Computed properties of Y4GeAsSe2 (P2/m)

This crystal was modelled from La4GeAsSe2 (P2/m) by replacing La by Y.

How was it computed?
VASP relaxed the cell in PBEsol, with PBE PAW potentials (Ge_d, As, Se, Y_sv), a 500 eV cutoff, Gaussian smearing of 0.1 eV. A copy was also relaxed with the machine-learned potential PET-OMat-S.

Computing times, on virtual CPUs of a shared Intel Xeon server
Method | k-points | One run
PBEsol (VASP) | 5×9×5 | 66 s on 12 CPUs
PET-OMat-S | n/a | under 1 s on 1 CPU
One run is the wall time to compute the 8-atom cell from scratch, at fixed geometry with those k-points, plus any analysis of its bands, orbitals and charges, which differs between methods.

The density of states is a broadened average over interpolated bands, and can be 20% or more from the value at the Fermi level itself.

Where are the atoms?
The crystal is monoclinic (P2/m). Its primitive cell in extended XYZ format, in Å:
8
Lattice="7.0426 0 0.0003 0 4.065 0 -2.3508 0 6.6397" pbc="T T T"
Ge 0 0 0
As -1.175 2.032 3.32
Se 3.521 2.032 0
Se 2.346 0 3.32
Y -0.079 0 4.971
Y 4.771 0 1.669
Y 1.109 2.032 1.624
Y 3.582 2.032 5.016

What does the calculation predict?
Method | Formation energy (eV/atom) | Volume per atom (Å³) | Bulk modulus (GPa) | Density of states at E_F (states/eV per atom)
PBEsol | −1.639 | 23.76 | n/a | 0.23
PET-OMat-S | −1.598 | 24.79 | 70 | n/a

It has no band gap in PBEsol, and the states at the Fermi level are mainly Y d.

What is known of its stability?
At 0 K, PET-OMat-S finds no imaginary vibration in a supercell of 16 atoms.